Relaxed structures: Ti8C5

In Ti8C5, every Ti atom was replaced by Al, Nb or Hf. Each began in the structure of Ti8C5, and the atoms and the lattice relaxed within its symmetry.

Al8C5 (R-3m), unstable to distortion according to a learned potential, relaxed in PBEsol (GPAW):
{"group": "R-3m", "cell": {"a": 6.118, "c": 14.462}, "sites": [["Al", "6c", 0, 0, 0.2398], ["Al", "18h", 0.0205, 0.5102, 0.7598], ["C", "3a", 0, 0, 0], ["C", "3b", 0, 0, 0.5], ["C", "9d", 0, 0.5, 0.5]]}

Nb8C5 (R-3m), relaxed in r2SCAN (VASP):
{"group": "R-3m", "cell": {"a": 6.275, "c": 15.26}, "sites": [["C", "3a", 0, 0, 0], ["C", "3b", 0, 0, 0.5], ["C", "9d", 0, 0.5, 0.5], ["Nb", "6c", 0, 0, 0.2479], ["Nb", "18h", 0.0057, 0.5028, 0.7526]]}

Nb8C5 (R-3m), relaxed in PBEsol (GPAW):
{"group": "R-3m", "cell": {"a": 6.227, "c": 15.128}, "sites": [["C", "3a", 0, 0, 0], ["C", "3b", 0, 0, 0.5], ["C", "9d", 0, 0.5, 0.5], ["Nb", "6c", 0, 0, 0.2479], ["Nb", "18h", 0.0058, 0.5029, 0.7527]]}

Hf8C5 (R-3m), relaxed in SCAN (VASP):
{"group": "R-3m", "cell": {"a": 6.51, "c": 15.868}, "sites": [["C", "3a", 0, 0, 0], ["C", "3b", 0, 0, 0.5], ["C", "9d", 0, 0.5, 0.5], ["Hf", "6c", 0, 0, 0.2444], ["Hf", "18h", 0.0078, 0.5039, 0.7537]]}

Hf8C5 (R-3m), held on the lattice of Ti8C5, relaxed in r2SCAN (VASP):
{"group": "R-3m", "cell": {"a": 6.127, "c": 14.865}, "sites": [["C", "3a", 0, 0, 0], ["C", "3b", 0, 0, 0.5], ["C", "9d", 0, 0.5, 0.5], ["Hf", "6c", 0, 0, 0.2492], ["Hf", "18h", 0.0007, 0.5004, 0.7502]]}

Hf8C5 (R-3m), held on the lattice of Ti8C5, relaxed in PBEsol (GPAW):
{"group": "R-3m", "cell": {"a": 6.079, "c": 14.727}, "sites": [["C", "3a", 0, 0, 0], ["C", "3b", 0, 0, 0.5], ["C", "9d", 0, 0.5, 0.5], ["Hf", "6c", 0, 0, 0.2503], ["Hf", "18h", 0.0003, 0.5002, 0.2504]]}
